Computed properties of Pb2CdNSb (P4/mmm)

This crystal was modelled from Sr2CaNAs (P4/mmm) by replacing Sr by Pb, then replacing As by Sb, then replacing Ca by Cd.

How was it computed?
The geometry is from r2SCAN (VASP, 520 eV cutoff) under symmetry constraints. Single-point runs followed with PBEsol+SOC (VASP) and all-electron WC+SOC (FLEUR). Values from PBEsol (VASP) follow a separate relaxation.

Computing times, on virtual CPUs of a shared Intel Xeon server
Method | k-points | One run
r2SCAN (VASP) | 8×8×8 | not given
r2SCAN (GPAW) | 8×8×8 | 3.7 min on 8 CPUs
PBEsol (VASP) | 8×8×8 | not given
PBEsol+SOC (VASP) | 8×8×8 | not given
WC+SOC (FLEUR) | 8×8×8 | not given
OFR2 (VASP) | 8×8×8 | not given
SCAN (VASP) | 8×8×8 | not given
HSE06 (VASP) | 8×8×8 | not given
One run is the wall time to compute the 5-atom cell from scratch, at fixed geometry with those k-points, plus any analysis of its bands, orbitals and charges, which differs between methods. HSE06 (VASP) takes its exact exchange from every second k-point along each axis.

A machine-learned potential finds that this structure, once disturbed, distorts and gains at least 63 meV per atom. The density of states is a broadened average over interpolated bands, and can be 20% or more from the value at the Fermi level itself.

Where are the atoms?
data_Pb2CdNSb
_symmetry_space_group_name_H-M 'P4/mmm'
_symmetry_Int_Tables_number 123
_cell_length_a 5.297
_cell_length_b 5.297
_cell_length_c 4.312
_cell_angle_alpha 90
_cell_angle_beta 90
_cell_angle_gamma 90
loop_
_atom_site_label
_atom_site_fract_x
_atom_site_fract_y
_atom_site_fract_z
N1 0 0 0.5
Cd1 0 0 0
Sb1 0.5 0.5 0
Pb1 0 0.5 0.5

What does the calculation predict?
Method | Formation energy (eV/atom) | Volume per atom (Å³) | Density of states at E_F (states/eV per atom)
r2SCAN | 0.313 | 24.19 | 0.23
PBEsol | 0.328 | 23.40 | 0.30
PBEsol+SOC | n/a | n/a | 0.33
WC+SOC | n/a | n/a | 0.32

It has no band gap in r2SCAN. It has none in HSE06 either.

What is known of its stability?
At 0 K, the machine-learned potential PET-OMat-S finds it unstable, with imaginary vibration at the zone centre (down to 173i cm⁻¹). In r2SCAN it is unstable against its elements.